Relaxed structures: CdZn2Te3

In CdZn2Te3, every Te atom was replaced by O, S or Se. Each began in the structure of CdZn2Te3, and the atoms and the lattice relaxed within its symmetry.

CdZn2Te3 (P3m1), relaxed in PBEsol (VASP):
{"group": "P3m1", "cell": {"a": 4.384, "c": 21.629}, "sites": [["Cd", "1a", 0, 0, 0.5744], ["Cd", "1b", "1/3", "2/3", 0.7548], ["Te", "1a", 0, 0, 0.4452], ["Te", "1a", 0, 0, 0.9653], ["Te", "1b", "1/3", "2/3", 0.1253], ["Te", "1b", "1/3", "2/3", 0.6259], ["Te", "1c", "2/3", "1/3", 0.2852], ["Te", "1c", "2/3", "1/3", 0.8059], ["Zn", "1a", 0, 0, 0.087], ["Zn", "1b", "1/3", "2/3", 0.2469], ["Zn", "1c", "2/3", "1/3", 0.4069], ["Zn", "1c", "2/3", "1/3", 0.9273]]}

CdZn2Te3 (P3m1), relaxed in B1WC (VASP):
{"group": "P3m1", "cell": {"a": 4.368, "c": 21.606}, "sites": [["Cd", "1a", 0, 0, 0.5745], ["Cd", "1b", "1/3", "2/3", 0.7546], ["Te", "1a", 0, 0, 0.4455], ["Te", "1a", 0, 0, 0.9652], ["Te", "1b", "1/3", "2/3", 0.1254], ["Te", "1b", "1/3", "2/3", 0.6259], ["Te", "1c", "2/3", "1/3", 0.2854], ["Te", "1c", "2/3", "1/3", 0.8057], ["Zn", "1a", 0, 0, 0.0868], ["Zn", "1b", "1/3", "2/3", 0.247], ["Zn", "1c", "2/3", "1/3", 0.4071], ["Zn", "1c", "2/3", "1/3", 0.927]]}

CdZn2Te3 (P3m1), relaxed in HSE06 (VASP):
{"group": "P3m1", "cell": {"a": 4.434, "c": 21.896}, "sites": [["Cd", "1a", 0, 0, 0.5751], ["Cd", "1b", "1/3", "2/3", 0.7547], ["Te", "1a", 0, 0, 0.4459], ["Te", "1a", 0, 0, 0.965], ["Te", "1b", "1/3", "2/3", 0.1253], ["Te", "1b", "1/3", "2/3", 0.6259], ["Te", "1c", "2/3", "1/3", 0.2856], ["Te", "1c", "2/3", "1/3", 0.8052], ["Zn", "1a", 0, 0, 0.0866], ["Zn", "1b", "1/3", "2/3", 0.247], ["Zn", "1c", "2/3", "1/3", 0.4072], ["Zn", "1c", "2/3", "1/3", 0.9266]]}

CdZn2Te3 (P3m1), relaxed in LDA (SIESTA):
{"group": "P3m1", "cell": {"a": 4.365, "c": 21.497}, "sites": [["Cd", "1a", 0, 0, 0.5751], ["Cd", "1b", "1/3", "2/3", 0.754], ["Te", "1a", 0, 0, 0.4462], ["Te", "1a", 0, 0, 0.9646], ["Te", "1b", "1/3", "2/3", 0.1253], ["Te", "1b", "1/3", "2/3", 0.6255], ["Te", "1c", "2/3", "1/3", 0.2859], ["Te", "1c", "2/3", "1/3", 0.8045], ["Zn", "1a", 0, 0, 0.0868], ["Zn", "1b", "1/3", "2/3", 0.2475], ["Zn", "1c", "2/3", "1/3", 0.4082], ["Zn", "1c", "2/3", "1/3", 0.9263]]}

CdZn2O3 (P3m1), relaxed in PBEsol (VASP):
{"group": "P3m1", "cell": {"a": 3.309, "c": 16.675}, "sites": [["Cd", "1a", 0, 0, 0.5677], ["Cd", "1b", "1/3", "2/3", 0.7576], ["O", "1a", 0, 0, 0.436], ["O", "1a", 0, 0, 0.971], ["O", "1b", "1/3", "2/3", 0.1261], ["O", "1b", "1/3", "2/3", 0.6279], ["O", "1c", "2/3", "1/3", 0.2811], ["O", "1c", "2/3", "1/3", 0.8175], ["Zn", "1a", 0, 0, 0.0887], ["Zn", "1b", "1/3", "2/3", 0.2438], ["Zn", "1c", "2/3", "1/3", 0.3989], ["Zn", "1c", "2/3", "1/3", 0.9336]]}

CdZn2O3 (P3m1), relaxed in HSE06 (VASP):
{"group": "P3m1", "cell": {"a": 3.337, "c": 16.696}, "sites": [["Cd", "1a", 0, 0, 0.5695], ["Cd", "1b", "1/3", "2/3", 0.7583], ["O", "1a", 0, 0, 0.4374], ["O", "1a", 0, 0, 0.9703], ["O", "1b", "1/3", "2/3", 0.1261], ["O", "1b", "1/3", "2/3", 0.6273], ["O", "1c", "2/3", "1/3", 0.2817], ["O", "1c", "2/3", "1/3", 0.8156], ["Zn", "1a", 0, 0, 0.088], ["Zn", "1b", "1/3", "2/3", 0.2438], ["Zn", "1c", "2/3", "1/3", 0.3996], ["Zn", "1c", "2/3", "1/3", 0.9325]]}

CdZn2S3 (P3m1), relaxed in PBEsol (VASP):
{"group": "P3m1", "cell": {"a": 3.886, "c": 19.29}, "sites": [["Cd", "1a", 0, 0, 0.5719], ["Cd", "1b", "1/3", "2/3", 0.7561], ["S", "1a", 0, 0, 0.4417], ["S", "1a", 0, 0, 0.9674], ["S", "1b", "1/3", "2/3", 0.1255], ["S", "1b", "1/3", "2/3", 0.6266], ["S", "1c", "2/3", "1/3", 0.2835], ["S", "1c", "2/3", "1/3", 0.8102], ["Zn", "1a", 0, 0, 0.0877], ["Zn", "1b", "1/3", "2/3", 0.2458], ["Zn", "1c", "2/3", "1/3", 0.4038], ["Zn", "1c", "2/3", "1/3", 0.9299]]}

CdZn2S3 (P3m1), relaxed in r2SCAN (VASP):
{"group": "P3m1", "cell": {"a": 3.911, "c": 19.428}, "sites": [["Cd", "1a", 0, 0, 0.5716], ["Cd", "1b", "1/3", "2/3", 0.7564], ["S", "1a", 0, 0, 0.4413], ["S", "1a", 0, 0, 0.9678], ["S", "1b", "1/3", "2/3", 0.1255], ["S", "1b", "1/3", "2/3", 0.6266], ["S", "1c", "2/3", "1/3", 0.2833], ["S", "1c", "2/3", "1/3", 0.8108], ["Zn", "1a", 0, 0, 0.0877], ["Zn", "1b", "1/3", "2/3", 0.2454], ["Zn", "1c", "2/3", "1/3", 0.4033], ["Zn", "1c", "2/3", "1/3", 0.9303]]}

CdZn2S3 (P3m1), relaxed in HSE06 (VASP):
{"group": "P3m1", "cell": {"a": 3.936, "c": 19.497}, "sites": [["Cd", "1a", 0, 0, 0.5729], ["Cd", "1b", "1/3", "2/3", 0.7562], ["S", "1a", 0, 0, 0.4426], ["S", "1a", 0, 0, 0.9669], ["S", "1b", "1/3", "2/3", 0.1254], ["S", "1b", "1/3", "2/3", 0.6264], ["S", "1c", "2/3", "1/3", 0.2839], ["S", "1c", "2/3", "1/3", 0.8091], ["Zn", "1a", 0, 0, 0.0874], ["Zn", "1b", "1/3", "2/3", 0.2459], ["Zn", "1c", "2/3", "1/3", 0.4043], ["Zn", "1c", "2/3", "1/3", 0.9291]]}

CdZn2Se3 (P3m1), relaxed in PBEsol (VASP):
{"group": "P3m1", "cell": {"a": 4.082, "c": 20.21}, "sites": [["Cd", "1a", 0, 0, 0.5729], ["Cd", "1b", "1/3", "2/3", 0.7556], ["Se", "1a", 0, 0, 0.443], ["Se", "1a", 0, 0, 0.9666], ["Se", "1b", "1/3", "2/3", 0.1253], ["Se", "1b", "1/3", "2/3", 0.6263], ["Se", "1c", "2/3", "1/3", 0.2841], ["Se", "1c", "2/3", "1/3", 0.8085], ["Zn", "1a", 0, 0, 0.0874], ["Zn", "1b", "1/3", "2/3", 0.2462], ["Zn", "1c", "2/3", "1/3", 0.405], ["Zn", "1c", "2/3", "1/3", 0.929]]}

CdZn2Se3 (P3m1), relaxed in r2SCAN (VASP):
{"group": "P3m1", "cell": {"a": 4.106, "c": 20.339}, "sites": [["Cd", "1a", 0, 0, 0.5727], ["Cd", "1b", "1/3", "2/3", 0.7558], ["Se", "1a", 0, 0, 0.4428], ["Se", "1a", 0, 0, 0.9667], ["Se", "1b", "1/3", "2/3", 0.1254], ["Se", "1b", "1/3", "2/3", 0.6263], ["Se", "1c", "2/3", "1/3", 0.2841], ["Se", "1c", "2/3", "1/3", 0.8089], ["Zn", "1a", 0, 0, 0.0873], ["Zn", "1b", "1/3", "2/3", 0.2461], ["Zn", "1c", "2/3", "1/3", 0.4048], ["Zn", "1c", "2/3", "1/3", 0.9291]]}

CdZn2Se3 (P3m1), relaxed in B1WC (VASP):
{"group": "P3m1", "cell": {"a": 4.067, "c": 20.172}, "sites": [["Cd", "1a", 0, 0, 0.573], ["Cd", "1b", "1/3", "2/3", 0.7555], ["Se", "1a", 0, 0, 0.4433], ["Se", "1a", 0, 0, 0.9665], ["Se", "1b", "1/3", "2/3", 0.1254], ["Se", "1b", "1/3", "2/3", 0.6263], ["Se", "1c", "2/3", "1/3", 0.2842], ["Se", "1c", "2/3", "1/3", 0.8083], ["Zn", "1a", 0, 0, 0.0874], ["Zn", "1b", "1/3", "2/3", 0.2462], ["Zn", "1c", "2/3", "1/3", 0.4051], ["Zn", "1c", "2/3", "1/3", 0.9288]]}

CdZn2Se3 (P3m1), relaxed in HSE06 (VASP):
{"group": "P3m1", "cell": {"a": 4.124, "c": 20.408}, "sites": [["Cd", "1a", 0, 0, 0.5737], ["Cd", "1b", "1/3", "2/3", 0.7556], ["Se", "1a", 0, 0, 0.4438], ["Se", "1a", 0, 0, 0.9662], ["Se", "1b", "1/3", "2/3", 0.1253], ["Se", "1b", "1/3", "2/3", 0.6262], ["Se", "1c", "2/3", "1/3", 0.2845], ["Se", "1c", "2/3", "1/3", 0.8076], ["Zn", "1a", 0, 0, 0.0871], ["Zn", "1b", "1/3", "2/3", 0.2463], ["Zn", "1c", "2/3", "1/3", 0.4054], ["Zn", "1c", "2/3", "1/3", 0.9283]]}

CdZn2Se3 (P3m1), relaxed in LDA (SIESTA):
{"group": "P3m1", "cell": {"a": 4.064, "c": 20.056}, "sites": [["Cd", "1a", 0, 0, 0.5734], ["Cd", "1b", "1/3", "2/3", 0.7553], ["Se", "1a", 0, 0, 0.4437], ["Se", "1a", 0, 0, 0.966], ["Se", "1b", "1/3", "2/3", 0.1251], ["Se", "1b", "1/3", "2/3", 0.6261], ["Se", "1c", "2/3", "1/3", 0.2843], ["Se", "1c", "2/3", "1/3", 0.8075], ["Zn", "1a", 0, 0, 0.0875], ["Zn", "1b", "1/3", "2/3", 0.2466], ["Zn", "1c", "2/3", "1/3", 0.4058], ["Zn", "1c", "2/3", "1/3", 0.9286]]}
